Relaxed structures: K2VCl3F

Films of K2VCl3F with (010) faces were cut to different thicknesses. Each has the bulk's composition, and bare surfaces. Indices refer to the conventional cell of the ordered crystal (Immm). The in-plane lattice was held at the bulk's, and all atoms relaxed.

K2VCl3F (Immm), spin-polarized, not the ground state, relaxed in PBEsol:
{"group": "Immm", "cell": {"a": 4.118, "b": 4.886, "c": 15.741}, "sites": [["Cl", "2d", 0, 0.5, 0], ["Cl", "4i", 0, 0, 0.157], ["F", "2b", 0, 0.5, 0.5], ["K", "4i", 0, 0, 0.3554], ["V", "2a", 0, 0, 0]]}

K2VCl3F (Immm), spin-polarized, not the ground state, relaxed in r2SCAN:
{"group": "Immm", "cell": {"a": 4.143, "b": 4.96, "c": 15.948}, "sites": [["Cl", "2d", 0, 0.5, 0], ["Cl", "4i", 0, 0, 0.1582], ["F", "2b", 0, 0.5, 0.5], ["K", "4i", 0, 0, 0.3549], ["V", "2a", 0, 0, 0]]}

The (010) surface of K2VCl3F (Immm), 4.9 Å film, spin-polarized, not the ground state, relaxed in HSE06:
14
Lattice="16.1019 0 0 0 4.1591 0 0 0 15.4425" pbc="T T F"
Cl 0 0 6.029
Cl 5.59 2.08 6.591
Cl 10.512 2.08 6.591
K 2.322 2.08 6.657
K 13.78 2.08 6.657
V 8.051 2.08 6.943
F 8.051 0 6.954
V 0 0 8.499
F 0 2.08 8.489
K 5.729 0 8.786
K 10.373 0 8.786
Cl 2.461 0 8.851
Cl 13.641 0 8.851
Cl 8.051 2.08 9.413

The (010) surface of K2VCl3F (Immm), 4.9 Å film, spin-polarized, not the ground state, relaxed in PBEsol:
14
Lattice="15.741 0 0 0 4.1177 0 0 0 15.4425" pbc="T T F"
Cl 0 0 6.048
Cl 5.472 2.059 6.604
Cl 10.269 2.059 6.604
K 2.267 2.059 6.68
K 13.474 2.059 6.68
F 7.87 0 6.972
V 7.87 2.059 6.992
V 0 0 8.451
F 0 2.059 8.471
Cl 2.399 0 8.838
K 5.603 0 8.763
K 10.138 0 8.763
Cl 13.342 0 8.838
Cl 7.87 2.059 9.394

The (010) surface of K2VCl3F (Immm), 4.9 Å film, spin-polarized, not the ground state, relaxed in r2SCAN:
14
Lattice="15.9472 0 0 0 4.1427 0 0 0 15.4425" pbc="T T F"
Cl 0 0 6.013
K 2.298 2.071 6.648
Cl 5.527 2.071 6.598
Cl 10.421 2.071 6.598
K 13.649 2.071 6.648
F 7.974 0 7.001
V 7.974 2.071 6.972
F 0 2.071 8.442
V 0 0 8.47
Cl 2.447 0 8.845
K 5.676 0 8.795
K 10.272 0 8.795
Cl 13.5 0 8.845
Cl 7.974 2.071 9.43

The (010) surface of K2VCl3F (Immm), 7.3 Å film, spin-polarized, not the ground state, relaxed in HSE06:
21
Lattice="16.1019 0 0 0 4.1591 0 0 0 17.8849" pbc="T T F"
Cl 0 0 6.395
F 8.051 0 6.387
Cl 5.531 2.08 6.487
V 8.051 2.08 6.491
Cl 10.571 2.08 6.487
K 2.394 2.08 6.659
K 13.707 2.08 6.659
V 0 0 8.942
Cl 2.535 0 8.942
K 5.761 0 8.942
K 10.341 0 8.942
Cl 13.567 0 8.942
F 0 2.08 8.942
Cl 8.051 2.08 8.942
K 2.394 2.08 11.226
K 13.707 2.08 11.226
Cl 5.531 2.08 11.398
V 8.051 2.08 11.394
Cl 10.571 2.08 11.398
Cl 0 0 11.49
F 8.051 0 11.498

The (010) surface of K2VCl3F (Immm), 7.3 Å film, spin-polarized, not the ground state, relaxed in PBEsol:
21
Lattice="15.741 0 0 0 4.1177 0 0 0 17.8849" pbc="T T F"
F 7.87 0 6.445
Cl 0 0 6.458
Cl 5.424 2.059 6.517
V 7.87 2.059 6.514
Cl 10.317 2.059 6.517
K 2.334 2.059 6.705
K 13.407 2.059 6.705
V 0 0 8.942
Cl 2.477 0 8.942
K 5.662 0 8.942
K 10.079 0 8.942
Cl 13.264 0 8.942
F 0 2.059 8.942
Cl 7.87 2.059 8.942
K 2.334 2.059 11.179
K 13.407 2.059 11.179
Cl 0 0 11.427
F 7.87 0 11.439
Cl 5.424 2.059 11.368
V 7.87 2.059 11.371
Cl 10.317 2.059 11.368

The (010) surface of K2VCl3F (Immm), 7.3 Å film, spin-polarized, not the ground state, relaxed in r2SCAN:
21
Lattice="15.9472 0 0 0 4.1427 0 0 0 17.8849" pbc="T T F"
Cl 0 0 6.407
F 7.974 0 6.422
Cl 5.467 2.071 6.504
V 7.974 2.071 6.512
Cl 10.481 2.071 6.504
K 2.363 2.071 6.673
K 13.584 2.071 6.673
V 0 0 8.942
Cl 2.524 0 8.942
K 5.709 0 8.942
K 10.238 0 8.942
Cl 13.423 0 8.942
F 0 2.071 8.942
Cl 7.974 2.071 8.942
K 2.363 2.071 11.212
K 13.584 2.071 11.212
Cl 5.467 2.071 11.381
V 7.974 2.071 11.373
Cl 10.481 2.071 11.381
Cl 0 0 11.478
F 7.974 0 11.463

The (010) surface of K2VCl3F (Immm), 9.8 Å film, spin-polarized, not the ground state, relaxed in HSE06:
28
Lattice="16.1019 0 0 0 4.1591 0 0 0 20.3274" pbc="T T F"
Cl 0 0 6.155
Cl 5.561 2.08 6.5
Cl 10.541 2.08 6.5
F 8.051 0 6.636
K 2.337 2.08 6.624
K 13.765 2.08 6.624
V 8.051 2.08 6.652
F 0 2.08 8.604
V 0 0 8.677
K 5.727 0 8.827
K 10.375 0 8.827
Cl 2.533 0 8.86
Cl 13.569 0 8.86
Cl 8.051 2.08 9.123
Cl 0 0 11.204
K 2.324 2.08 11.5
Cl 5.518 2.08 11.467
Cl 10.584 2.08 11.467
K 13.778 2.08 11.5
F 8.051 0 11.723
V 8.051 2.08 11.65
V 0 0 13.676
K 5.714 0 13.703
K 10.388 0 13.703
F 0 2.08 13.692
Cl 2.49 0 13.827
Cl 13.612 0 13.827
Cl 8.051 2.08 14.173

The (010) surface of K2VCl3F (Immm), 9.8 Å film, spin-polarized, not the ground state, relaxed in PBEsol:
28
Lattice="15.741 0 0 0 4.1177 0 0 0 20.3274" pbc="T T F"
Cl 0 0 6.233
Cl 5.441 2.059 6.569
Cl 10.3 2.059 6.569
F 7.87 0 6.685
K 2.28 2.059 6.686
V 7.87 2.059 6.677
K 13.461 2.059 6.686
F 0 2.059 8.624
V 0 0 8.721
Cl 2.47 0 8.889
K 5.613 0 8.867
K 10.128 0 8.867
Cl 13.271 0 8.889
Cl 7.87 2.059 9.172
Cl 0 0 11.156
Cl 5.4 2.059 11.438
Cl 10.341 2.059 11.438
K 2.258 2.059 11.46
K 13.483 2.059 11.46
V 7.87 2.059 11.606
F 7.87 0 11.704
K 5.591 0 13.642
K 10.15 0 13.642
F 0 2.059 13.642
V 0 0 13.65
Cl 2.429 0 13.758
Cl 13.312 0 13.758
Cl 7.87 2.059 14.094

The (010) surface of K2VCl3F (Immm), 9.8 Å film, spin-polarized, not the ground state, relaxed in r2SCAN:
28
Lattice="15.9472 0 0 0 4.1427 0 0 0 20.3274" pbc="T T F"
Cl 0 0 6.177
Cl 5.493 2.071 6.529
Cl 10.454 2.071 6.529
F 7.974 0 6.684
K 2.314 2.071 6.651
V 7.974 2.071 6.684
K 13.634 2.071 6.651
F 0 2.071 8.609
V 0 0 8.687
Cl 2.522 0 8.883
K 5.679 0 8.851
K 10.268 0 8.851
Cl 13.425 0 8.883
Cl 7.974 2.071 9.135
Cl 0 0 11.193
Cl 5.451 2.071 11.444
Cl 10.496 2.071 11.444
K 2.294 2.071 11.476
K 13.653 2.071 11.476
V 7.974 2.071 11.64
F 7.974 0 11.719
V 0 0 13.643
F 0 2.071 13.643
K 5.66 0 13.676
K 10.287 0 13.676
Cl 2.48 0 13.799
Cl 13.467 0 13.799
Cl 7.974 2.071 14.15

The (010) surface of K2VCl3F (Immm), 12.2 Å film, spin-polarized, not the ground state, relaxed in HSE06:
35
Lattice="16.1019 0 0 0 4.1591 0 0 0 22.7698" pbc="T T F"
Cl 0 0 6.294
F 8.051 0 6.364
Cl 5.535 2.08 6.429
Cl 10.567 2.08 6.429
V 8.051 2.08 6.453
K 2.369 2.08 6.655
K 13.733 2.08 6.655
V 0 0 8.818
K 5.746 0 8.823
K 10.356 0 8.823
F 0 2.08 8.797
Cl 2.529 0 8.922
Cl 13.573 0 8.922
Cl 8.051 2.08 8.904
Cl 0 0 11.385
F 8.051 0 11.385
K 2.371 2.08 11.385
Cl 5.51 2.08 11.385
V 8.051 2.08 11.385
Cl 10.592 2.08 11.385
K 13.731 2.08 11.385
Cl 2.529 0 13.848
Cl 13.573 0 13.848
K 5.746 0 13.947
K 10.356 0 13.947
Cl 8.051 2.08 13.866
V 0 0 13.951
F 0 2.08 13.973
K 2.369 2.08 16.115
K 13.733 2.08 16.115
Cl 5.535 2.08 16.341
V 8.051 2.08 16.317
Cl 10.567 2.08 16.341
F 8.051 0 16.406
Cl 0 0 16.476

The (010) surface of K2VCl3F (Immm), 12.2 Å film, spin-polarized, not the ground state, relaxed in PBEsol:
35
Lattice="15.741 0 0 0 4.1177 0 0 0 22.7698" pbc="T T F"
Cl 0 0 6.415
F 7.87 0 6.459
Cl 5.423 2.059 6.515
V 7.87 2.059 6.531
Cl 10.318 2.059 6.515
K 2.31 2.059 6.76
K 13.431 2.059 6.76
V 0 0 8.877
K 5.636 0 8.881
K 10.105 0 8.881
F 0 2.059 8.858
Cl 2.47 0 8.981
Cl 13.271 0 8.981
Cl 7.87 2.059 8.955
Cl 0 0 11.385
F 7.87 0 11.385
K 2.302 2.059 11.385
Cl 5.394 2.059 11.385
V 7.87 2.059 11.385
Cl 10.347 2.059 11.385
K 13.439 2.059 11.385
Cl 2.47 0 13.789
Cl 13.271 0 13.789
Cl 7.87 2.059 13.814
V 0 0 13.892
K 5.636 0 13.889
K 10.105 0 13.889
F 0 2.059 13.912
K 2.31 2.059 16.01
K 13.431 2.059 16.01
V 7.87 2.059 16.238
F 7.87 0 16.311
Cl 5.423 2.059 16.255
Cl 10.318 2.059 16.255
Cl 0 0 16.355

The (010) surface of K2VCl3F (Immm), 12.2 Å film, spin-polarized, not the ground state, relaxed in r2SCAN:
35
Lattice="15.9472 0 0 0 4.1427 0 0 0 22.7698" pbc="T T F"
Cl 0 0 6.327
F 7.974 0 6.421
Cl 5.469 2.071 6.467
V 7.974 2.071 6.494
Cl 10.478 2.071 6.467
K 2.341 2.071 6.693
K 13.607 2.071 6.693
V 0 0 8.838
F 0 2.071 8.814
Cl 2.519 0 8.95
K 5.695 0 8.853
K 10.252 0 8.853
Cl 13.428 0 8.95
Cl 7.974 2.071 8.924
Cl 0 0 11.385
F 7.974 0 11.385
K 2.337 2.071 11.385
Cl 5.444 2.071 11.385
V 7.974 2.071 11.385
Cl 10.503 2.071 11.385
K 13.61 2.071 11.385
Cl 2.519 0 13.82
Cl 13.428 0 13.82
Cl 7.974 2.071 13.845
V 0 0 13.931
K 5.695 0 13.917
K 10.252 0 13.917
F 0 2.071 13.956
K 2.341 2.071 16.077
K 13.607 2.071 16.077
F 7.974 0 16.348
Cl 5.469 2.071 16.303
V 7.974 2.071 16.276
Cl 10.478 2.071 16.303
Cl 0 0 16.443
